Relaxed structures: ZnAl2O4

In ZnAl2O4, one Zn atom in 8 was replaced by Cu, Ag or Cd. All runs used one cell of 56 atoms, in which the atoms and the lattice relaxed.

ZnAl2O4 (Fd-3m), relaxed in r2SCAN+D3(BJ)-ATM:
{"group": "Fd-3m", "origin": 2, "cell": {"a": 8.063}, "sites": [["Al", "16c", 0, 0, 0], ["O", "32e", 0.0141, 0.0141, 0.2359], ["Zn", "8b", 0.125, 0.125, 0.625]]}

Cu substituting for Zn in ZnAl2O4 (Fd-3m), 1 in 8, spin-polarized, relaxed in r2SCAN:
{"group": "P-43m", "cell": {"a": 8.079}, "sites": [["Al", "4e", 0.125, 0.125, 0.875], ["Al", "12i", 0.1249, 0.3751, 0.6249], ["Cu", "1b", 0.5, 0.5, 0.5], ["O", "4e", 0.1109, 0.1109, 0.1109], ["O", "4e", 0.3605, 0.3605, 0.6395], ["O", "12i", 0.1107, 0.3891, 0.3891], ["O", "12i", 0.1391, 0.1391, 0.6391], ["Zn", "3d", 0, 0, 0.5], ["Zn", "4e", 0.2503, 0.2503, 0.2503]]}

Cu substituting for Zn in ZnAl2O4 (Fd-3m), 1 in 8, spin-polarized, relaxed in PBEsol:
{"group": "P-43m", "cell": {"a": 8.09}, "sites": [["Al", "4e", 0.125, 0.125, 0.875], ["Al", "12i", 0.125, 0.3752, 0.6248], ["Cu", "1b", 0.5, 0.5, 0.5], ["O", "4e", 0.1112, 0.1112, 0.1112], ["O", "4e", 0.3608, 0.3608, 0.6392], ["O", "12i", 0.1109, 0.3889, 0.3889], ["O", "12i", 0.1389, 0.1389, 0.6389], ["Zn", "3d", 0, 0, 0.5], ["Zn", "4e", 0.2504, 0.2504, 0.2504]]}

Cu substituting for Zn in ZnAl2O4 (Fd-3m), 1 in 8, spin-polarized, relaxed in r2SCAN+D3(BJ)-ATM:
{"group": "P-43m", "cell": {"a": 8.063}, "sites": [["Al", "4e", 0.125, 0.125, 0.875], ["Al", "12i", 0.1249, 0.3751, 0.6249], ["Cu", "1b", 0.5, 0.5, 0.5], ["O", "4e", 0.111, 0.111, 0.111], ["O", "4e", 0.3606, 0.3606, 0.6394], ["O", "12i", 0.1108, 0.3891, 0.3891], ["O", "12i", 0.1391, 0.1391, 0.6391], ["Zn", "3d", 0, 0, 0.5], ["Zn", "4e", 0.2503, 0.2503, 0.2503]]}

Ag substituting for Zn in ZnAl2O4 (Fd-3m), 1 in 8, spin-polarized, relaxed in r2SCAN:
{"group": "P-43m", "cell": {"a": 8.117}, "sites": [["Ag", "1b", 0.5, 0.5, 0.5], ["Al", "4e", 0.1242, 0.1242, 0.8758], ["Al", "12i", 0.122, 0.3732, 0.6268], ["O", "4e", 0.1108, 0.1108, 0.1108], ["O", "4e", 0.3511, 0.3511, 0.6489], ["O", "12i", 0.1112, 0.3895, 0.3895], ["O", "12i", 0.1368, 0.1368, 0.6406], ["Zn", "3d", 0, 0, 0.5], ["Zn", "4e", 0.2502, 0.2502, 0.2502]]}

Ag substituting for Zn in ZnAl2O4 (Fd-3m), 1 in 8, spin-polarized, relaxed in PBEsol:
{"group": "P-43m", "cell": {"a": 8.127}, "sites": [["Ag", "1b", 0.5, 0.5, 0.5], ["Al", "4e", 0.1243, 0.1243, 0.8757], ["Al", "12i", 0.1221, 0.3734, 0.6266], ["O", "4e", 0.1111, 0.1111, 0.1111], ["O", "4e", 0.3516, 0.3516, 0.6484], ["O", "12i", 0.1115, 0.3893, 0.3893], ["O", "12i", 0.1367, 0.1367, 0.6403], ["Zn", "3d", 0, 0, 0.5], ["Zn", "4e", 0.2503, 0.2503, 0.2503]]}

Ag substituting for Zn in ZnAl2O4 (Fd-3m), 1 in 8, spin-polarized, relaxed in r2SCAN+D3(BJ)-ATM:
{"group": "P-43m", "cell": {"a": 8.101}, "sites": [["Ag", "1b", 0.5, 0.5, 0.5], ["Al", "4e", 0.1242, 0.1242, 0.8758], ["Al", "12i", 0.122, 0.3732, 0.6268], ["O", "4e", 0.1109, 0.1109, 0.1109], ["O", "4e", 0.3512, 0.3512, 0.6488], ["O", "12i", 0.1113, 0.3895, 0.3895], ["O", "12i", 0.1367, 0.1367, 0.6406], ["Zn", "3d", 0, 0, 0.5], ["Zn", "4e", 0.2502, 0.2502, 0.2502]]}

Cd substituting for Zn in ZnAl2O4 (Fd-3m), 1 in 8, relaxed in r2SCAN:
{"group": "P-43m", "cell": {"a": 8.117}, "sites": [["Al", "4e", 0.1242, 0.1242, 0.8758], ["Al", "12i", 0.1221, 0.3729, 0.6271], ["Cd", "1b", 0.5, 0.5, 0.5], ["O", "4e", 0.1106, 0.1106, 0.1106], ["O", "4e", 0.352, 0.352, 0.648], ["O", "12i", 0.1116, 0.3896, 0.3896], ["O", "12i", 0.1368, 0.1368, 0.6407], ["Zn", "3d", 0, 0, 0.5], ["Zn", "4e", 0.2494, 0.2494, 0.2494]]}

Cd substituting for Zn in ZnAl2O4 (Fd-3m), 1 in 8, relaxed in PBEsol:
{"group": "P-43m", "cell": {"a": 8.128}, "sites": [["Al", "4e", 0.1243, 0.1243, 0.8757], ["Al", "12i", 0.1221, 0.3729, 0.6271], ["Cd", "1b", 0.5, 0.5, 0.5], ["O", "4e", 0.1109, 0.1109, 0.1109], ["O", "4e", 0.3524, 0.3524, 0.6476], ["O", "12i", 0.1119, 0.3894, 0.3894], ["O", "12i", 0.1367, 0.1367, 0.6404], ["Zn", "3d", 0, 0, 0.5], ["Zn", "4e", 0.2494, 0.2494, 0.2494]]}

Cd substituting for Zn in ZnAl2O4 (Fd-3m), 1 in 8, relaxed in r2SCAN+D3(BJ)-ATM:
{"group": "P-43m", "cell": {"a": 8.101}, "sites": [["Al", "4e", 0.1242, 0.1242, 0.8758], ["Al", "12i", 0.1221, 0.3729, 0.6271], ["Cd", "1b", 0.5, 0.5, 0.5], ["O", "4e", 0.1107, 0.1107, 0.1107], ["O", "4e", 0.3521, 0.3521, 0.6479], ["O", "12i", 0.1117, 0.3895, 0.3895], ["O", "12i", 0.1367, 0.1367, 0.6407], ["Zn", "3d", 0, 0, 0.5], ["Zn", "4e", 0.2494, 0.2494, 0.2494]]}
